Relaxed structures: FePd

In FePd, every Pd atom was replaced by Ni or Pt. Each began in the structure of FePd, and the atoms and the lattice relaxed within its symmetry.

FeNi (Pm-3m), spin-polarized, unstable to distortion according to a learned potential, relaxed in vdW-DF-cx (VASP):
{"group": "Pm-3m", "cell": {"a": 2.812}, "sites": [["Fe", "1a", 0, 0, 0], ["Ni", "1b", 0.5, 0.5, 0.5]]}

FePt (Pm-3m), spin-polarized, not the ground state, unstable to distortion according to a learned potential, relaxed in vdW-DF-cx (VASP):
{"group": "Pm-3m", "cell": {"a": 3.019}, "sites": [["Fe", "1a", 0, 0, 0], ["Pt", "1b", 0.5, 0.5, 0.5]]}

FeNi (Pm-3m), held on the lattice of FePd, spin-polarized, relaxed in PBEsol (GPAW):
{"group": "Pm-3m", "cell": {"a": 3.007}, "sites": [["Fe", "1a", 0, 0, 0], ["Ni", "1b", 0.5, 0.5, 0.5]]}

FeNi (Pm-3m), held on the lattice of FePd, spin-polarized, relaxed in vdW-DF-cx (VASP):
{"group": "Pm-3m", "cell": {"a": 3.004}, "sites": [["Fe", "1a", 0, 0, 0], ["Ni", "1b", 0.5, 0.5, 0.5]]}
